Relaxed structures: Pt4SSe4Te3

One point defect at a time was put into Pt4SSe4Te3: Se vacancy (site 4 of 4); Pt vacancy (next to 5 Se and 1 Te); S-on-Pt antisite (next to 5 Se and 1 Te). The perfect cell has 24 atoms. Its lattice was held, and the atoms relaxed.

Pt4SSe4Te3 (Cm), relaxed in r2SCAN+rVV10:
{"group": "Cm", "cell": {"a": 22.535, "b": 3.824, "c": 6.588, "beta": 106.94}, "sites": [["Pt", "2a", 0.0047, 0.5, 0.4971], ["Pt", "2a", 0.0053, 0, 0.0064], ["Pt", "2a", 0.2434, 0, 0.2515], ["Pt", "2a", 0.2467, 0.5, 0.7462], ["S", "2a", 0.0556, 0, 0.3832], ["Se", "2a", 0.1823, 0.5, 0.3558], ["Se", "2a", 0.1885, 0, 0.8552], ["Se", "2a", 0.3039, 0, 0.6354], ["Se", "2a", 0.45, 0.5, 0.6172], ["Te", "2a", 0.0745, 0.5, 0.9062], ["Te", "2a", 0.311, 0.5, 0.1543], ["Te", "2a", 0.4339, 0, 0.0916]]}

Pt4SSe4Te3 (started in Cm), relaxed in rVV10 (doubtful: it relaxed to a cell whose proportions differ from the given one's by over 8%):
24
Lattice="-1.7929 -3.9132 6.502 1.7929 -3.9132 -6.502 11.229 -1.9566 -0.3822" pbc="T T T"
Pt 1.879 -3.913 -6.47
Se 11.34 -5.87 -5
Te 7.988 -5.87 -3.701
Se 5.081 -3.914 -3.271
Pt 0.962 -5.869 -3.161
Pt 0.962 -1.956 -3.161
Te 10.098 -7.827 -1.784
Pt 6.014 -5.87 -1.842
S 1.743 -3.913 -1.791
Te 10.098 -3.913 -1.784
Se 6.93 -7.826 -0.42
Se 6.93 -3.913 -0.42
Se 4.071 -5.87 -0.092
Se 4.071 -1.957 -0.092
Pt 0.086 -3.913 0.032
Pt 5.071 -7.826 1.332
Pt 5.071 -3.913 1.332
Te 1.244 -5.869 1.533
Se 9.547 -5.87 1.502
Te 1.244 -1.956 1.533
Te 6.195 -5.87 2.801
Se 3.288 -3.914 3.231
Pt 4.221 -5.87 4.66
S -0.05 -3.913 4.711

A neutral Se vacancy (site 4 of 4) in Pt4SSe4Te3 (Cm), 24-atom cell, relaxed in r2SCAN+rVV10:
23
Lattice="-1.76 -3.8235 6.3488 1.76 -3.8235 -6.3488 11.2696 -1.9118 -0.3053" pbc="T T T"
Pt 1.901 -3.824 -6.297
Se 11.421 -5.738 -4.807
Te 7.928 -5.763 -3.581
Pt 0.973 -5.737 -3.063
Se 5.143 -3.822 -3.121
Pt 0.959 -1.912 -3.057
Pt 5.955 -5.783 -1.806
Te 10.187 -7.651 -1.657
S 1.735 -3.821 -1.723
Te 10.152 -3.825 -1.639
Se 6.878 -7.647 -0.425
Se 4.159 -5.71 -0.09
Se 4.158 -1.935 -0.094
Pt 0.111 -3.827 0.061
Pt 5.088 -7.646 1.321
Pt 5.042 -3.824 1.296
Te 1.257 -5.716 1.566
Se 9.636 -5.735 1.556
Te 1.267 -1.936 1.554
Te 6.162 -5.704 2.757
Se 3.206 -3.816 3.055
Pt 4.197 -5.683 4.539
S -0.013 -3.828 4.621

A neutral Se vacancy (site 4 of 4) in Pt4SSe4Te3 (Cm), 24-atom cell, relaxed in rVV10 (doubtful: it relaxed to a cell whose proportions differ from the given one's by over 8%):
23
Lattice="-1.7929 -3.9132 6.502 1.7929 -3.9132 -6.502 11.229 -1.9566 -0.3822" pbc="T T T"
Pt 1.899 -3.914 -6.453
Se 11.352 -5.872 -4.988
Te 7.975 -5.902 -3.711
Se 5.153 -3.911 -3.218
Pt 0.962 -5.871 -3.135
Pt 0.946 -1.958 -3.125
Pt 5.984 -5.912 -1.877
Te 10.108 -7.826 -1.766
S 1.736 -3.909 -1.762
Te 10.061 -3.918 -1.743
Se 6.92 -7.826 -0.472
Se 4.153 -5.84 -0.13
Se 4.153 -1.983 -0.131
Pt 0.078 -3.916 0.063
Pt 5.097 -7.824 1.316
Pt 5.055 -3.914 1.277
Se 9.531 -5.872 1.53
Te 1.239 -5.851 1.6
Te 1.251 -1.981 1.586
Te 6.177 -5.835 2.78
Se 3.175 -3.906 3.098
Pt 4.191 -5.823 4.621
S -0.046 -3.919 4.734

A neutral Pt vacancy (next to 5 Se and 1 Te) in Pt4SSe4Te3 (Cm), 24-atom cell, relaxed in r2SCAN+rVV10:
23
Lattice="-1.76 -3.8235 6.3488 1.76 -3.8235 -6.3488 11.2696 -1.9118 -0.3053" pbc="T T T"
Se 11.454 -5.764 -4.818
Te 7.927 -5.748 -3.602
Pt 0.995 -5.76 -3.077
Se 5.334 -3.545 -3.079
Pt 1.001 -1.933 -3.079
Te 10.127 -7.623 -1.688
Pt 6.022 -5.593 -1.741
S 1.756 -3.867 -1.744
Te 10.194 -3.813 -1.674
Se 6.8 -7.663 -0.577
Se 4.075 -5.718 -0.092
Pt 0.13 -7.63 0.005
Se 7.004 -4.117 0.008
Pt 0.122 -3.843 0.028
Se 3.992 -1.97 -0.009
Pt 5.081 -7.685 1.205
Pt 4.921 -3.843 1.426
Te 1.257 -5.756 1.497
Te 1.371 -1.959 1.496
Se 9.664 -5.751 1.554
Te 5.765 -5.831 2.948
Se 3.109 -3.491 3.126
S -0.019 -3.833 4.6

A neutral Pt vacancy (next to 5 Se and 1 Te) in Pt4SSe4Te3 (Cm), 24-atom cell, relaxed in rVV10 (doubtful: it relaxed to a cell whose proportions differ from the given one's by over 8%):
23
Lattice="-1.7929 -3.9132 6.502 1.7929 -3.9132 -6.502 11.229 -1.9566 -0.3822" pbc="T T T"
Se 11.374 -5.884 -4.99
Te 7.996 -5.891 -3.718
Se 5.249 -3.744 -3.238
Pt 0.968 -5.871 -3.14
Pt 0.971 -1.956 -3.146
Te 9.999 -7.792 -1.786
Pt 6.04 -5.776 -1.834
S 1.742 -3.95 -1.769
Te 10.104 -3.879 -1.777
Se 6.879 -7.853 -0.586
Se 4.084 -5.862 -0.113
Se 7.053 -4.162 -0.143
Pt 0.086 -7.793 0.014
Pt 0.073 -3.918 0.032
Se 4.02 -2.011 -0.047
Pt 5.109 -7.864 1.231
Pt 4.998 -3.948 1.4
Te 1.23 -5.884 1.545
Se 9.531 -5.847 1.523
Te 1.376 -1.981 1.53
Te 5.781 -5.968 3.026
Se 3.121 -3.645 3.152
S -0.064 -3.902 4.71

A neutral S-on-Pt antisite (next to 5 Se and 1 Te) in Pt4SSe4Te3 (Cm), 24-atom cell, relaxed in r2SCAN+rVV10:
24
Lattice="-1.76 -3.8235 6.3488 1.76 -3.8235 -6.3488 11.2696 -1.9118 -0.3053" pbc="T T T"
Se 11.435 -5.741 -4.821
Te 7.921 -5.741 -3.577
Se 5.004 -3.888 -3.205
Pt 0.991 -5.733 -3.082
Pt 0.995 -1.914 -3.09
Pt 5.97 -5.736 -1.763
S 1.759 -3.825 -1.752
Te 10.18 -7.641 -1.676
Te 10.194 -3.828 -1.682
Se 6.932 -7.538 -0.294
Se 6.931 -3.934 -0.293
Se 4.052 -5.74 -0.067
Pt 0.132 -7.642 0.021
Pt 0.141 -3.827 0.023
Se 3.988 -1.909 -0.016
Pt 5.035 -7.649 1.339
Pt 5.028 -3.822 1.335
Te 1.268 -5.736 1.492
Se 9.679 -5.729 1.53
Te 1.311 -1.912 1.515
Te 6.252 -5.731 2.695
Se 3.239 -3.759 3.14
S 4.262 -5.735 4.579
S -0.006 -3.821 4.595

A neutral S-on-Pt antisite (next to 5 Se and 1 Te) in Pt4SSe4Te3 (Cm), 24-atom cell, relaxed in rVV10 (doubtful: it relaxed to a cell whose proportions differ from the given one's by over 8%):
24
Lattice="-1.7929 -3.9132 6.502 1.7929 -3.9132 -6.502 11.229 -1.9566 -0.3822" pbc="T T T"
Se 11.356 -5.875 -4.997
Te 7.98 -5.876 -3.708
Se 5.017 -3.987 -3.321
Pt 0.975 -1.959 -3.156
Pt 0.968 -5.866 -3.147
Te 10.084 -7.819 -1.777
Pt 5.999 -5.871 -1.845
S 1.752 -3.915 -1.786
Te 10.106 -3.917 -1.78
Se 6.978 -7.714 -0.348
Se 6.98 -4.032 -0.343
Se 4.045 -5.874 -0.102
Pt 0.088 -7.819 0.025
Pt 0.097 -3.918 0.027
Se 3.981 -1.954 -0.043
Pt 5.051 -7.83 1.328
Pt 5.045 -3.911 1.325
Te 1.246 -5.869 1.527
Se 9.56 -5.862 1.507
Te 1.286 -1.958 1.551
Te 6.266 -5.865 2.716
Se 3.216 -3.836 3.173
S 4.26 -5.87 4.64
S -0.046 -3.909 4.711
